Relaxed structures: Ca2Zn3

The amount of Al in Ca2Zn3 was varied, by putting it in place of one Zn atom (site 1 of 2) in cells of 35, 20 and 10 atoms. In each cell the atoms and the lattice relaxed.

Ca2Zn3 (Immm), relaxed in PBEsol (our DFT code):
{"group": "Immm", "cell": {"a": 4.396, "b": 5.314, "c": 9.339}, "sites": [["Ca", "4i", 0, 0, 0.3071], ["Zn", "2b", 0, 0.5, 0.5], ["Zn", "4g", 0, 0.2523, 0]]}

Ca2Zn3 (Immm), relaxed in optB88-vdW (VASP):
{"group": "Immm", "cell": {"a": 4.408, "b": 5.529, "c": 9.243}, "sites": [["Ca", "4i", 0, 0, 0.3043], ["Zn", "2b", 0, 0.5, 0.5], ["Zn", "4g", 0, 0.2578, 0]]}

Ca2Zn3 (Immm), relaxed in HISS (our DFT code):
{"group": "Immm", "cell": {"a": 4.52, "b": 5.405, "c": 9.625}, "sites": [["Ca", "4i", 0, 0, 0.3087], ["Zn", "2b", 0, 0.5, 0.5], ["Zn", "4g", 0, 0.2505, 0]]}

Ca2Zn3 (Immm), relaxed in HSE06 (our DFT code):
{"group": "Immm", "cell": {"a": 4.522, "b": 5.426, "c": 9.603}, "sites": [["Ca", "4i", 0, 0, 0.3077], ["Zn", "2b", 0, 0.5, 0.5], ["Zn", "4g", 0, 0.2523, 0]]}

Al substituting for Zn (site 1 of 2) in Ca2Zn3 (Immm), 4.76% Al, relaxed in r2SCAN (our DFT code):
{"group": "C2/m", "cell": {"a": 16.675, "b": 9.443, "c": 10.374, "beta": 105.61}, "sites": [["Al", "2a", 0, 0, 0], ["Ca", "4h", 0, 0.1929, 0.5], ["Ca", "8j", 0.0712, 0.3063, 0.2128], ["Ca", "8j", 0.1439, 0.1927, 0.9272], ["Ca", "8j", 0.2138, 0.3078, 0.6419], ["Zn", "4i", 0.0014, 0, 0.747], ["Zn", "4i", 0.0712, 0.5, 0.7142], ["Zn", "4i", 0.0715, 0.5, 0.964], ["Zn", "4i", 0.0716, 0.5, 0.4637], ["Zn", "4i", 0.1427, 0, 0.4278], ["Zn", "4i", 0.1431, 0, 0.6773], ["Zn", "4i", 0.1458, 0, 0.1795], ["Zn", "4i", 0.2139, 0.5, 0.1428], ["Zn", "4i", 0.214, 0.5, 0.8925], ["Zn", "4i", 0.214, 0.5, 0.3925]]}

Al substituting for Zn (site 1 of 2) in Ca2Zn3 (Immm), 4.76% Al, relaxed in PBEsol (our DFT code):
{"group": "C2/m", "cell": {"a": 16.595, "b": 9.321, "c": 10.294, "beta": 105.81}, "sites": [["Al", "2a", 0, 0, 0], ["Ca", "4h", 0, 0.1935, 0.5], ["Ca", "8j", 0.0712, 0.3058, 0.2129], ["Ca", "8j", 0.1438, 0.1933, 0.9273], ["Ca", "8j", 0.2138, 0.3072, 0.6421], ["Zn", "4i", 0.0017, 0, 0.7465], ["Zn", "4i", 0.071, 0.5, 0.9643], ["Zn", "4i", 0.0711, 0.5, 0.714], ["Zn", "4i", 0.0721, 0.5, 0.4635], ["Zn", "4i", 0.1427, 0, 0.6775], ["Zn", "4i", 0.1428, 0, 0.4279], ["Zn", "4i", 0.1462, 0, 0.1794], ["Zn", "4i", 0.2136, 0.5, 0.3929], ["Zn", "4i", 0.214, 0.5, 0.1429], ["Zn", "4i", 0.2142, 0.5, 0.8924]]}

Al substituting for Zn (site 1 of 2) in Ca2Zn3 (Immm), 4.76% Al, relaxed in HISS (our DFT code):
{"group": "C2/m", "cell": {"a": 16.93, "b": 9.578, "c": 10.545, "beta": 105.55}, "sites": [["Al", "2a", 0, 0, 0], ["Ca", "4h", 0, 0.1916, 0.5], ["Ca", "8j", 0.0711, 0.3078, 0.2126], ["Ca", "8j", 0.1435, 0.1911, 0.9277], ["Ca", "8j", 0.2139, 0.3089, 0.6423], ["Zn", "4i", 0.0007, 0, 0.7478], ["Zn", "4i", 0.0711, 0.5, 0.4638], ["Zn", "4i", 0.0713, 0.5, 0.7142], ["Zn", "4i", 0.0722, 0.5, 0.9641], ["Zn", "4i", 0.1426, 0, 0.428], ["Zn", "4i", 0.1432, 0, 0.6772], ["Zn", "4i", 0.1447, 0, 0.1796], ["Zn", "4i", 0.2134, 0.5, 0.893], ["Zn", "4i", 0.2142, 0.5, 0.1431], ["Zn", "4i", 0.2147, 0.5, 0.3924]]}

Al substituting for Zn (site 1 of 2) in Ca2Zn3 (Immm), 4.76% Al, relaxed in HSE06 (our DFT code):
{"group": "C2/m", "cell": {"a": 16.995, "b": 9.547, "c": 10.565, "beta": 105.68}, "sites": [["Al", "2a", 0, 0, 0], ["Ca", "4h", 0, 0.1926, 0.5], ["Ca", "8j", 0.0711, 0.3066, 0.2125], ["Ca", "8j", 0.1434, 0.192, 0.9277], ["Ca", "8j", 0.2139, 0.3078, 0.6424], ["Zn", "4i", 0.0012, 0, 0.7477], ["Zn", "4i", 0.0713, 0.5, 0.7143], ["Zn", "4i", 0.0716, 0.5, 0.9643], ["Zn", "4i", 0.0718, 0.5, 0.4636], ["Zn", "4i", 0.1426, 0, 0.6774], ["Zn", "4i", 0.1426, 0, 0.428], ["Zn", "4i", 0.1452, 0, 0.1792], ["Zn", "4i", 0.2141, 0.5, 0.8928], ["Zn", "4i", 0.2141, 0.5, 0.3928], ["Zn", "4i", 0.2142, 0.5, 0.1431]]}

Al substituting for Zn (site 1 of 2) in Ca2Zn3 (Immm), 8.33% Al, relaxed in r2SCAN (our DFT code):
{"group": "Fmmm", "cell": {"a": 8.898, "b": 10.682, "c": 18.955}, "sites": [["Al", "4b", 0, 0, 0.5], ["Ca", "16m", 0, 0.2483, 0.0964], ["Ca", "16n", 0.2476, 0, 0.347], ["Zn", "4a", 0, 0, 0], ["Zn", "8f", 0.25, 0.25, 0.25], ["Zn", "16m", 0, 0.1242, 0.2493], ["Zn", "16o", 0.2477, 0.1275, 0]]}

Al substituting for Zn (site 1 of 2) in Ca2Zn3 (Immm), 8.33% Al, relaxed in PBEsol (our DFT code):
{"group": "Fmmm", "cell": {"a": 8.818, "b": 10.651, "c": 18.688}, "sites": [["Al", "4b", 0, 0, 0.5], ["Ca", "16m", 0, 0.2485, 0.0967], ["Ca", "16n", 0.2479, 0, 0.3472], ["Zn", "4a", 0, 0, 0], ["Zn", "8f", 0.25, 0.25, 0.25], ["Zn", "16m", 0, 0.1235, 0.2494], ["Zn", "16o", 0.2474, 0.1282, 0]]}

Al substituting for Zn (site 1 of 2) in Ca2Zn3 (Immm), 8.33% Al, relaxed in HISS (our DFT code):
{"group": "Fmmm", "cell": {"a": 9.033, "b": 10.859, "c": 19.206}, "sites": [["Al", "4b", 0, 0, 0.5], ["Ca", "16m", 0, 0.2489, 0.0956], ["Ca", "16n", 0.2477, 0, 0.3466], ["Zn", "4a", 0, 0, 0], ["Zn", "8f", 0.25, 0.25, 0.25], ["Zn", "16m", 0, 0.1245, 0.2492], ["Zn", "16o", 0.2477, 0.1267, 0]]}

Al substituting for Zn (site 1 of 2) in Ca2Zn3 (Immm), 8.33% Al, relaxed in HSE06 (our DFT code):
{"group": "Fmmm", "cell": {"a": 9.045, "b": 10.894, "c": 19.154}, "sites": [["Al", "4b", 0, 0, 0.5], ["Ca", "16m", 0, 0.2491, 0.096], ["Ca", "16n", 0.2477, 0, 0.347], ["Zn", "4a", 0, 0, 0], ["Zn", "8f", 0.25, 0.25, 0.25], ["Zn", "16m", 0, 0.1238, 0.2492], ["Zn", "16o", 0.2479, 0.1274, 0]]}

Al substituting for Zn (site 1 of 2) in Ca2Zn3 (Immm), 16.7% Al, relaxed in r2SCAN (our DFT code):
{"group": "C2/m", "cell": {"a": 6.984, "b": 9.449, "c": 6.983, "beta": 100.91}, "sites": [["Al", "2d", 0, 0.5, 0.5], ["Ca", "8j", 0.2455, 0.1941, 0.7492], ["Zn", "2a", 0, 0, 0], ["Zn", "4i", 0.1212, 0, 0.3739], ["Zn", "4i", 0.1237, 0.5, 0.8805]]}

Al substituting for Zn (site 1 of 2) in Ca2Zn3 (Immm), 16.7% Al, relaxed in PBEsol (our DFT code):
{"group": "C2/m", "cell": {"a": 6.941, "b": 9.331, "c": 6.939, "beta": 101.05}, "sites": [["Al", "2d", 0, 0.5, 0.5], ["Ca", "8j", 0.2461, 0.1946, 0.7493], ["Zn", "2a", 0, 0, 0], ["Zn", "4i", 0.12, 0, 0.3745], ["Zn", "4i", 0.1237, 0.5, 0.881]]}

Al substituting for Zn (site 1 of 2) in Ca2Zn3 (Immm), 16.7% Al, relaxed in optB88-vdW (VASP):
{"group": "C2/m", "cell": {"a": 7.059, "b": 9.291, "c": 7.063, "beta": 101.93}, "sites": [["Al", "2d", 0, 0.5, 0.5], ["Ca", "8j", 0.2465, 0.1959, 0.7489], ["Zn", "2a", 0, 0, 0], ["Zn", "4i", 0.119, 0, 0.377], ["Zn", "4i", 0.1208, 0.5, 0.8814]]}

Al substituting for Zn (site 1 of 2) in Ca2Zn3 (Immm), 16.7% Al, relaxed in HISS (our DFT code):
{"group": "C2/m", "cell": {"a": 7.079, "b": 9.581, "c": 7.081, "beta": 101.08}, "sites": [["Al", "2d", 0, 0.5, 0.5], ["Ca", "8j", 0.2464, 0.1929, 0.7484], ["Zn", "2a", 0, 0, 0], ["Zn", "4i", 0.122, 0, 0.3736], ["Zn", "4i", 0.1247, 0.5, 0.8789]]}

Al substituting for Zn (site 1 of 2) in Ca2Zn3 (Immm), 16.7% Al, relaxed in HSE06 (our DFT code):
{"group": "C2/m", "cell": {"a": 7.096, "b": 9.555, "c": 7.097, "beta": 101.16}, "sites": [["Al", "2d", 0, 0.5, 0.5], ["Ca", "8j", 0.2466, 0.1937, 0.7483], ["Zn", "2a", 0, 0, 0], ["Zn", "4i", 0.1214, 0, 0.3745], ["Zn", "4i", 0.1238, 0.5, 0.8794]]}
